Relaxed structures: CrCo8

A uniaxial stress strained CrCo8 along [100]. Positive strain is tensile. Indices refer to the conventional cell of the ordered crystal (I4/mmm). On the cubic axes of the simpler crystal in which Cr and Co aren't told apart, [100] is of the type <110>. The atoms and the rest of the lattice relaxed, so that the only stress is the imposed one.

CrCo8 (I4/mmm), +0.8% uniaxial strain along [100], spin-polarized, relaxed in PBEsol (GPAW) (doubtful):
{"group": "Immm", "cell": {"a": 3.453, "b": 7.365, "c": 7.419}, "sites": [["Co", "4g", 0, 0.3336, 0], ["Co", "4i", 0, 0, 0.3335], ["Co", "8l", 0, 0.3333, 0.3334], ["Cr", "2a", 0, 0, 0]]}

CrCo8 (I4/mmm), +1.6% uniaxial strain along [100], spin-polarized, relaxed in PBEsol (GPAW) (doubtful):
{"group": "Immm", "cell": {"a": 3.437, "b": 7.372, "c": 7.478}, "sites": [["Co", "4g", 0, 0.3337, 0], ["Co", "4i", 0, 0, 0.3335], ["Co", "8l", 0, 0.3332, 0.3335], ["Cr", "2a", 0, 0, 0]]}

CrCo8 (I4/mmm), +2.4% uniaxial strain along [100], spin-polarized, relaxed in PBEsol (GPAW) (doubtful):
{"group": "Immm", "cell": {"a": 3.42, "b": 7.378, "c": 7.536}, "sites": [["Co", "4g", 0, 0.3338, 0], ["Co", "4i", 0, 0, 0.3335], ["Co", "8l", 0, 0.3332, 0.3336], ["Cr", "2a", 0, 0, 0]]}

CrCo8 (I4/mmm), +2.4% uniaxial strain along [100], other dimensions held, spin-polarized, relaxed in PBEsol (GPAW) (doubtful):
{"group": "Immm", "cell": {"a": 3.47, "b": 7.36, "c": 7.536}, "sites": [["Co", "4g", 0, 0.3337, 0], ["Co", "4i", 0, 0, 0.3335], ["Co", "8l", 0, 0.3331, 0.3335], ["Cr", "2a", 0, 0, 0]]}
